Relaxed structures: WTe2

A uniaxial stress strained WTe2 along [0001]. Positive strain is tensile. The atoms and the rest of the lattice relaxed, so that the only stress is the imposed one.

WTe2 (P63/mmc), relaxed in vdW-DF-cx (SIESTA):
{"group": "P6_3/mmc", "cell": {"a": 3.536, "c": 13.902}, "sites": [["Te", "4f", "1/3", "2/3", 0.6179], ["W", "2c", "1/3", "2/3", 0.25]]}

WTe2 (P63/mmc), -1.6% uniaxial strain along [0001], relaxed in r2SCAN+rVV10 (our DFT code):
{"group": "P6_3/mmc", "cell": {"a": 3.543, "c": 13.986}, "sites": [["Te", "4f", "1/3", "2/3", 0.6217], ["W", "2c", "1/3", "2/3", 0.25]]}

WTe2 (P63/mmc), -1.6% uniaxial strain along [0001], relaxed in rVV10 (our DFT code):
{"group": "P6_3/mmc", "cell": {"a": 3.603, "c": 14.028}, "sites": [["Te", "4f", "1/3", "2/3", 0.62], ["W", "2c", "1/3", "2/3", 0.25]]}

WTe2 (P63/mmc), -1.6% uniaxial strain along [0001], relaxed in LDA (VASP):
{"group": "P6_3/mmc", "cell": {"a": 3.484, "c": 13.624}, "sites": [["Te", "4f", "1/3", "2/3", 0.6177], ["W", "2c", "1/3", "2/3", 0.25]]}

WTe2 (P63/mmc), -1.6% uniaxial strain along [0001], relaxed in vdW-DF-cx (SIESTA):
{"group": "P6_3/mmc", "cell": {"a": 3.54, "c": 13.677}, "sites": [["Te", "4f", "1/3", "2/3", 0.6162], ["W", "2c", "1/3", "2/3", 0.25]]}

WTe2 (P63/mmc), -0.8% uniaxial strain along [0001], relaxed in r2SCAN+rVV10 (our DFT code):
{"group": "P6_3/mmc", "cell": {"a": 3.541, "c": 14.1}, "sites": [["Te", "4f", "1/3", "2/3", 0.6225], ["W", "2c", "1/3", "2/3", 0.25]]}

WTe2 (P63/mmc), -0.8% uniaxial strain along [0001], relaxed in rVV10 (our DFT code):
{"group": "P6_3/mmc", "cell": {"a": 3.6, "c": 14.142}, "sites": [["Te", "4f", "1/3", "2/3", 0.6208], ["W", "2c", "1/3", "2/3", 0.25]]}

WTe2 (P63/mmc), -0.8% uniaxial strain along [0001], relaxed in LDA (VASP):
{"group": "P6_3/mmc", "cell": {"a": 3.481, "c": 13.735}, "sites": [["Te", "4f", "1/3", "2/3", 0.6186], ["W", "2c", "1/3", "2/3", 0.25]]}

WTe2 (P63/mmc), -0.8% uniaxial strain along [0001], relaxed in vdW-DF-cx (SIESTA):
{"group": "P6_3/mmc", "cell": {"a": 3.537, "c": 13.788}, "sites": [["Te", "4f", "1/3", "2/3", 0.617], ["W", "2c", "1/3", "2/3", 0.25]]}

WTe2 (P63/mmc), +0.8% uniaxial strain along [0001], relaxed in r2SCAN+rVV10 (our DFT code):
{"group": "P6_3/mmc", "cell": {"a": 3.537, "c": 14.328}, "sites": [["Te", "4f", "1/3", "2/3", 0.6243], ["W", "2c", "1/3", "2/3", 0.25]]}

WTe2 (P63/mmc), +0.8% uniaxial strain along [0001], relaxed in rVV10 (our DFT code):
{"group": "P6_3/mmc", "cell": {"a": 3.595, "c": 14.37}, "sites": [["Te", "4f", "1/3", "2/3", 0.6224], ["W", "2c", "1/3", "2/3", 0.25]]}

WTe2 (P63/mmc), +0.8% uniaxial strain along [0001], relaxed in LDA (VASP):
{"group": "P6_3/mmc", "cell": {"a": 3.477, "c": 13.956}, "sites": [["Te", "4f", "1/3", "2/3", 0.6203], ["W", "2c", "1/3", "2/3", 0.25]]}

WTe2 (P63/mmc), +0.8% uniaxial strain along [0001], relaxed in vdW-DF-cx (SIESTA):
{"group": "P6_3/mmc", "cell": {"a": 3.534, "c": 14.011}, "sites": [["Te", "4f", "1/3", "2/3", 0.6188], ["W", "2c", "1/3", "2/3", 0.25]]}

WTe2 (P63/mmc), +1.6% uniaxial strain along [0001], relaxed in r2SCAN+rVV10 (our DFT code):
{"group": "P6_3/mmc", "cell": {"a": 3.536, "c": 14.441}, "sites": [["Te", "4f", "1/3", "2/3", 0.6252], ["W", "2c", "1/3", "2/3", 0.25]]}

WTe2 (P63/mmc), +1.6% uniaxial strain along [0001], relaxed in rVV10 (our DFT code):
{"group": "P6_3/mmc", "cell": {"a": 3.592, "c": 14.484}, "sites": [["Te", "4f", "1/3", "2/3", 0.6233], ["W", "2c", "1/3", "2/3", 0.25]]}

WTe2 (P63/mmc), +1.6% uniaxial strain along [0001], relaxed in LDA (VASP):
{"group": "P6_3/mmc", "cell": {"a": 3.475, "c": 14.067}, "sites": [["Te", "4f", "1/3", "2/3", 0.6213], ["W", "2c", "1/3", "2/3", 0.25]]}

WTe2 (P63/mmc), +1.6% uniaxial strain along [0001], relaxed in vdW-DF-cx (SIESTA):
{"group": "P6_3/mmc", "cell": {"a": 3.532, "c": 14.122}, "sites": [["Te", "4f", "1/3", "2/3", 0.6196], ["W", "2c", "1/3", "2/3", 0.25]]}

WTe2 (P63/mmc), +1.6% uniaxial strain along [0001], other dimensions held, relaxed in r2SCAN+rVV10 (our DFT code):
{"group": "P6_3/mmc", "cell": {"a": 3.539, "c": 14.441}, "sites": [["Te", "4f", "1/3", "2/3", 0.6252], ["W", "2c", "1/3", "2/3", 0.25]]}

WTe2 (P63/mmc), +1.6% uniaxial strain along [0001], other dimensions held, relaxed in rVV10 (our DFT code):
{"group": "P6_3/mmc", "cell": {"a": 3.597, "c": 14.484}, "sites": [["Te", "4f", "1/3", "2/3", 0.6234], ["W", "2c", "1/3", "2/3", 0.25]]}

WTe2 (P63/mmc), +1.6% uniaxial strain along [0001], other dimensions held, relaxed in LDA (VASP):
{"group": "P6_3/mmc", "cell": {"a": 3.479, "c": 14.067}, "sites": [["Te", "4f", "1/3", "2/3", 0.6214], ["W", "2c", "1/3", "2/3", 0.25]]}

WTe2 (P63/mmc), +1.6% uniaxial strain along [0001], other dimensions held, relaxed in vdW-DF-cx (SIESTA):
{"group": "P6_3/mmc", "cell": {"a": 3.536, "c": 14.122}, "sites": [["Te", "4f", "1/3", "2/3", 0.6197], ["W", "2c", "1/3", "2/3", 0.25]]}
